Relaxed structures: Sr2Cu3O5

In Sr2Cu3O5, one Cu atom in 12 (site 1 of 2) was replaced by Co or As. All runs used one cell of 40 atoms, in which the atoms and the lattice relaxed.

Co substituting for Cu (site 1 of 2) in Sr2Cu3O5 (Cmmm), 1 in 12, spin-polarized, relaxed in r2SCAN:
{"group": "C2/m", "cell": {"a": 7.991, "b": 19.277, "c": 7.859, "beta": 119.46}, "sites": [["Co", "2b", 0, 0.5, 0], ["Cu", "2d", 0, 0.5, 0.5], ["Cu", "4g", 0, 0.3024, 0], ["Cu", "4h", 0, 0.3009, 0.5], ["Cu", "4i", 0.0032, 0, 0.7518], ["Cu", "8j", 0.0012, 0.1999, 0.7509], ["O", "2a", 0, 0, 0], ["O", "2c", 0, 0, 0.5], ["O", "4g", 0, 0.2038, 0], ["O", "4g", 0, 0.4028, 0], ["O", "4h", 0, 0.2028, 0.5], ["O", "4h", 0, 0.3989, 0.5], ["O", "4i", 0.0002, 0.5, 0.7468], ["O", "8j", 0.0004, 0.2977, 0.7508], ["O", "8j", 0.0015, 0.1019, 0.7511], ["Sr", "8j", 0.2482, 0.1013, 0.6216], ["Sr", "8j", 0.2482, 0.1014, 0.1266]]}

Co substituting for Cu (site 1 of 2) in Sr2Cu3O5 (Cmmm), 1 in 12, spin-polarized, relaxed in PBEsol:
{"group": "C2/m", "cell": {"a": 7.943, "b": 19.183, "c": 7.812, "beta": 119.46}, "sites": [["Co", "2b", 0, 0.5, 0], ["Cu", "2d", 0, 0.5, 0.5], ["Cu", "4g", 0, 0.3045, 0], ["Cu", "4h", 0, 0.3024, 0.5], ["Cu", "4i", 0.0028, 0, 0.7516], ["Cu", "8j", 0.0016, 0.2006, 0.7512], ["O", "2a", 0, 0, 0], ["O", "2c", 0, 0, 0.5], ["O", "4g", 0, 0.2061, 0], ["O", "4g", 0, 0.4045, 0], ["O", "4h", 0, 0.2044, 0.5], ["O", "4h", 0, 0.4, 0.5], ["O", "4i", 0.0005, 0.5, 0.7598], ["O", "8j", 0.0003, 0.2992, 0.7487], ["O", "8j", 0.0017, 0.1027, 0.7514], ["Sr", "8j", 0.2466, 0.1014, 0.6206], ["Sr", "8j", 0.2466, 0.1014, 0.1259]]}

As substituting for Cu (site 1 of 2) in Sr2Cu3O5 (Cmmm), 1 in 12, relaxed in r2SCAN:
40
Lattice="-7.8576 0 0.0007 3.9294 0 -7.0403 1.9641 -9.7242 3.5198" pbc="T T T"
O -0.005 -4.025 -5.267
O 3.923 -3.975 -5.267
Cu -1.964 -3.908 -5.289
Cu 1.953 -3.913 -5.293
O -1.961 -2.025 -5.317
O 1.951 -2.024 -5.311
Sr 0.018 -2.055 -3.582
Sr -3.959 -2.047 -3.58
Sr -1.968 -7.722 -3.476
Sr 1.957 -7.717 -3.478
O -1.968 -2.015 -1.899
O 0.003 -7.693 -1.797
O 3.916 -7.695 -1.792
Cu -3.94 -5.806 -1.772
Cu 0 -5.811 -1.769
O -3.933 -3.91 -1.756
Cu -1.97 -3.873 -1.79
O -0.007 -3.916 -1.75
Cu 1.958 -3.8 -1.757
O -5.899 -1.878 -1.811
Cu -0.003 -9.721 -1.661
Cu 3.921 -9.721 -1.678
O -1.971 -5.744 -1.747
O 1.959 -5.694 -1.747
O -1.988 -9.721 -1.639
O 1.976 -9.721 -1.633
Sr -1.994 -7.672 -0.061
Sr 1.982 -7.664 -0.062
Sr -3.936 -2.002 0.043
Sr -0.004 -1.997 0.044
As -0.006 -9.721 1.369
O -0.004 -7.704 1.62
Cu -3.937 -9.721 1.708
O -3.935 -7.84 1.709
Cu -0.006 -5.845 1.73
Cu -3.935 -5.919 1.763
O -5.901 -5.803 1.77
O -1.969 -5.808 1.763
O -1.552 -9.721 2.199
O 1.545 -9.721 2.19

As substituting for Cu (site 1 of 2) in Sr2Cu3O5 (Cmmm), 1 in 12, relaxed in PBEsol:
40
Lattice="-7.8108 0 0.0005 3.9058 0 -6.9403 1.9525 -9.6692 3.4699" pbc="T T T"
O -0.005 -3.986 -5.198
O 3.9 -3.963 -5.205
Cu -1.955 -3.885 -5.212
Cu 1.945 -3.887 -5.227
O -1.955 -2.014 -5.204
O 1.944 -2.003 -5.216
Sr -3.946 -2.029 -3.516
Sr 0.029 -2.033 -3.516
Sr -1.949 -7.705 -3.431
Sr 1.937 -7.705 -3.431
Cu -3.914 -5.777 -1.756
O -5.864 -1.893 -1.767
O -1.982 -9.666 -1.658
O 1.971 -9.666 -1.66
Cu 3.899 -9.666 -1.653
O -0.002 -7.65 -1.735
O 3.897 -7.66 -1.747
Cu -0.003 -5.779 -1.742
O -1.959 -5.701 -1.735
O 1.948 -5.678 -1.728
O -3.915 -3.882 -1.735
O -0.002 -3.886 -1.729
Cu -1.958 -3.825 -1.739
Cu 1.947 -3.79 -1.726
O -1.956 -1.94 -1.727
Cu -0.005 -9.666 -1.572
Sr -1.993 -7.635 -0.046
Sr 1.981 -7.631 -0.046
Sr -3.921 -1.958 0.039
Sr 0.004 -1.958 0.039
As -0.004 -9.666 1.312
Cu -3.915 -9.666 1.708
O -3.912 -7.771 1.703
O -0.004 -7.724 1.743
Cu -3.911 -5.874 1.744
O -5.86 -5.778 1.742
O -1.962 -5.782 1.735
Cu -0.006 -5.839 1.731
O -1.748 -9.666 1.941
O 1.738 -9.666 1.942
